Relaxed structures: InGa3PSb3

In InGa3PSb3, every P atom was replaced by N or As. Each began in the structure of InGa3PSb3, and the atoms and the lattice relaxed within its symmetry.

InGa3PSb3 (P3m1), relaxed in r2SCAN (VASP):
{"group": "P3m1", "cell": {"a": 4.281, "c": 14.204}, "sites": [["Ga", "1b", "1/3", "2/3", 0.022], ["Ga", "1b", "1/3", "2/3", 0.4885], ["Ga", "1c", "2/3", "1/3", 0.2359], ["In", "1c", "2/3", "1/3", 0.7584], ["P", "1b", "1/3", "2/3", 0.1896], ["Sb", "1b", "1/3", "2/3", 0.6749], ["Sb", "1c", "2/3", "1/3", 0.4244], ["Sb", "1c", "2/3", "1/3", 0.9561]]}

InGa3PSb3 (P3m1), relaxed in PBEsol (VASP):
{"group": "P3m1", "cell": {"a": 4.262, "c": 14.136}, "sites": [["Ga", "1b", "1/3", "2/3", 0.023], ["Ga", "1b", "1/3", "2/3", 0.4877], ["Ga", "1c", "2/3", "1/3", 0.234], ["In", "1c", "2/3", "1/3", 0.7595], ["P", "1b", "1/3", "2/3", 0.1908], ["Sb", "1b", "1/3", "2/3", 0.6745], ["Sb", "1c", "2/3", "1/3", 0.4234], ["Sb", "1c", "2/3", "1/3", 0.9569]]}

InGa3PSb3 (P3m1), relaxed in r2SCAN-L (VASP):
{"group": "P3m1", "cell": {"a": 4.287, "c": 14.24}, "sites": [["Ga", "1b", "1/3", "2/3", 0.0227], ["Ga", "1b", "1/3", "2/3", 0.4882], ["Ga", "1c", "2/3", "1/3", 0.2355], ["In", "1c", "2/3", "1/3", 0.7586], ["P", "1b", "1/3", "2/3", 0.1899], ["Sb", "1b", "1/3", "2/3", 0.6743], ["Sb", "1c", "2/3", "1/3", 0.4239], ["Sb", "1c", "2/3", "1/3", 0.9566]]}

InGa3NSb3 (P3m1), unstable to distortion according to a learned potential, relaxed in PBEsol (VASP):
{"group": "P3m1", "cell": {"a": 4.125, "c": 13.844}, "sites": [["Ga", "1b", "1/3", "2/3", 0.0486], ["Ga", "1b", "1/3", "2/3", 0.4805], ["Ga", "1c", "2/3", "1/3", 0.215], ["In", "1c", "2/3", "1/3", 0.7687], ["N", "1b", "1/3", "2/3", 0.1872], ["Sb", "1b", "1/3", "2/3", 0.6713], ["Sb", "1c", "2/3", "1/3", 0.4098], ["Sb", "1c", "2/3", "1/3", 0.9687]]}

InGa3NSb3 (P3m1), unstable to distortion according to a learned potential, relaxed in r2SCAN-L (VASP):
{"group": "P3m1", "cell": {"a": 4.175, "c": 13.872}, "sites": [["Ga", "1b", "1/3", "2/3", 0.0474], ["Ga", "1b", "1/3", "2/3", 0.4802], ["Ga", "1c", "2/3", "1/3", 0.2167], ["In", "1c", "2/3", "1/3", 0.7672], ["N", "1b", "1/3", "2/3", 0.1867], ["Sb", "1b", "1/3", "2/3", 0.6715], ["Sb", "1c", "2/3", "1/3", 0.4112], ["Sb", "1c", "2/3", "1/3", 0.9688]]}

InGa3AsSb3 (P3m1), relaxed in r2SCAN (VASP):
{"group": "P3m1", "cell": {"a": 4.319, "c": 14.308}, "sites": [["As", "1b", "1/3", "2/3", 0.1899], ["Ga", "1b", "1/3", "2/3", 0.0166], ["Ga", "1b", "1/3", "2/3", 0.4903], ["Ga", "1c", "2/3", "1/3", 0.2406], ["In", "1c", "2/3", "1/3", 0.7561], ["Sb", "1b", "1/3", "2/3", 0.6756], ["Sb", "1c", "2/3", "1/3", 0.4277], ["Sb", "1c", "2/3", "1/3", 0.9531]]}

InGa3AsSb3 (P3m1), relaxed in r2SCAN-L (VASP):
{"group": "P3m1", "cell": {"a": 4.326, "c": 14.341}, "sites": [["As", "1b", "1/3", "2/3", 0.19], ["Ga", "1b", "1/3", "2/3", 0.0166], ["Ga", "1b", "1/3", "2/3", 0.4903], ["Ga", "1c", "2/3", "1/3", 0.2409], ["In", "1c", "2/3", "1/3", 0.7561], ["Sb", "1b", "1/3", "2/3", 0.6751], ["Sb", "1c", "2/3", "1/3", 0.4276], ["Sb", "1c", "2/3", "1/3", 0.9532]]}

InGa3AsSb3 (P3m1), held on the lattice of InGa3PSb3, relaxed in r2SCAN (VASP):
{"group": "P3m1", "cell": {"a": 4.281, "c": 14.2}, "sites": [["As", "1b", "1/3", "2/3", 0.1902], ["Ga", "1b", "1/3", "2/3", 0.0168], ["Ga", "1b", "1/3", "2/3", 0.4901], ["Ga", "1c", "2/3", "1/3", 0.2404], ["In", "1c", "2/3", "1/3", 0.7565], ["Sb", "1b", "1/3", "2/3", 0.6751], ["Sb", "1c", "2/3", "1/3", 0.4274], ["Sb", "1c", "2/3", "1/3", 0.9532]]}

InGa3AsSb3 (P3m1), held on the lattice of InGa3PSb3, relaxed in PBEsol (VASP):
{"group": "P3m1", "cell": {"a": 4.263, "c": 14.134}, "sites": [["As", "1b", "1/3", "2/3", 0.1908], ["Ga", "1b", "1/3", "2/3", 0.0171], ["Ga", "1b", "1/3", "2/3", 0.4898], ["Ga", "1c", "2/3", "1/3", 0.2396], ["In", "1c", "2/3", "1/3", 0.7571], ["Sb", "1b", "1/3", "2/3", 0.675], ["Sb", "1c", "2/3", "1/3", 0.427], ["Sb", "1c", "2/3", "1/3", 0.9535]]}

InGa3AsSb3 (P3m1), held on the lattice of InGa3PSb3, relaxed in r2SCAN-L (VASP):
{"group": "P3m1", "cell": {"a": 4.287, "c": 14.233}, "sites": [["As", "1b", "1/3", "2/3", 0.1902], ["Ga", "1b", "1/3", "2/3", 0.0168], ["Ga", "1b", "1/3", "2/3", 0.4901], ["Ga", "1c", "2/3", "1/3", 0.2408], ["In", "1c", "2/3", "1/3", 0.7565], ["Sb", "1b", "1/3", "2/3", 0.6748], ["Sb", "1c", "2/3", "1/3", 0.4274], ["Sb", "1c", "2/3", "1/3", 0.9532]]}
